Orthorhombic Li2MgF4 from first principles

Li2MgF4 was derived from Li2MgCl4 (Cmmm) by replacing Cl by F.

Method
HSE06: hybrid DFT (VASP), gave the structure
r2SCAN: meta-GGA DFT (VASP), relaxed for itself
RPA@r2SCAN: random-phase approximation (VASP), at the HSE06 geometry

Computing times, on virtual CPUs of a shared Intel Xeon server
Method | k-points | One run
HSE06 (VASP) | 3×3×5 | 4.1 min on 1 CPU
r2SCAN (VASP) | 6×6×9 | 4.2 min on 1 CPU
SCAN+rVV10 (VASP) | 6×6×9 | 3.2 min on 2 CPUs
ωB97X (VASP) | 3×3×5 | 88 s on 2 CPUs
RPA@r2SCAN (VASP) | n/a | 39 min on 8 CPUs
HSE06+BSE (VASP) | 5×5×9 | 10 min on 16 CPUs
One run is the wall time to compute the 7-atom cell from scratch, at fixed geometry with those k-points, plus any analysis of its bands, orbitals and charges, which differs between methods. Semilocal runs correct the energies, forces and stresses of HSE06 (VASP) for a coarse k-mesh, and a single run's time leaves them out. The time of a method with +BSE in its name includes its semilocal bands and screening, but not the run whose gap it borrows. The RPA's time for a cell covers about twenty starts of its program, on the primitive cell and several k-meshes, which count as one run.

The RPA's numerical error is about 5 meV per atom in a crystal with a clear gap and 15 in one without, or at times three times that, so it doesn't resolve smaller differences. The HSE06 k-mesh is coarse, which can put its gap about 0.05 eV off.

Structure
data_Li2MgF4
_symmetry_space_group_name_H-M 'Cmmm'
_symmetry_Int_Tables_number 65
_cell_length_a 5.747
_cell_length_b 8.446
_cell_length_c 2.966
_cell_angle_alpha 90
_cell_angle_beta 90
_cell_angle_gamma 90
loop_
_atom_site_label
_atom_site_fract_x
_atom_site_fract_y
_atom_site_fract_z
Li1 0.25 0.25 0
Mg1 0 0.5 0.5
F1 0.2768 0 0
F2 0 0.2691 0.5

Properties
Property | Method and value
Band gap (eV) | HSE06 gives 10.12, r2SCAN gives 9.02
Formation energy (eV/atom) | HSE06 gives −3.282, r2SCAN gives −3.427, RPA@r2SCAN gives −3.372
Volume per atom (Å³) | HSE06 gives 10.28, r2SCAN gives 9.93
Harmonic-mean electron mass (m_e) | r2SCAN gives 0.672

In HSE06 the gap is nearly direct; the conduction edge is mainly F s, Mg s and Li s. ωB97X typically makes a semiconductor's gap 4.2 eV too wide. The hybrid ωB97X in the program VASP disagrees on the band gap, giving 15.26 eV. Excitons were added by the Bethe-Salpeter equation (HSE06+BSE, in VASP), on PBEsol bands moved rigidly to the gap of HSE06. In tests, such excitons' binding energies lay up to 35% above those of published calculations. The ions are held still. In a polar crystal their screening weakens the real binding, at times severalfold if it is well under 1 eV. The equation's k-mesh and limited bands can put its refractive index 5% off, or 10% near the absorption edge. HSE06's gap is often 1 to 3 eV too narrow in a wide-gap crystal, and about 1 eV in a thin film, which puts the excitons too low by as much, and an index up to 15% too high. In HSE06+BSE, the lowest direct exciton's binding energy is 2.09 eV, the lowest bright exciton's energy is 8.05 eV and the mean refractive index at 589 nm is 1.43. The binding energy counts from the smallest direct gap, and that exciton is bright.

Stability
At 0 K, the machine-learned potential PET-MAD-S 1.6+D3(BJ) finds no imaginary vibration in a supercell of 56 atoms.